Relaxed structures: Gd2O3

In Gd2O3, one O atom in 18 (6-fold site) was replaced by C or Si. All runs used one cell of 30 atoms, in which the atoms and the lattice relaxed.

C substituting for O (6-fold site) in Gd2O3 (P-3m1), 1 in 18, spin-polarized, relaxed in PBEsol (VASP):
{"group": "P-31m", "cell": {"a": 6.442, "c": 11.739}, "sites": [["C", "1a", 0, 0, 0], ["Gd", "6k", 0, 0.3324, 0.3776], ["Gd", "6k", 0, 0.3401, 0.8735], ["O", "1b", 0, 0, 0.5], ["O", "2c", "1/3", "2/3", 0], ["O", "2d", "1/3", "2/3", 0.5], ["O", "6k", 0, 0.3289, 0.1798], ["O", "6k", 0, 0.3353, 0.675]]}
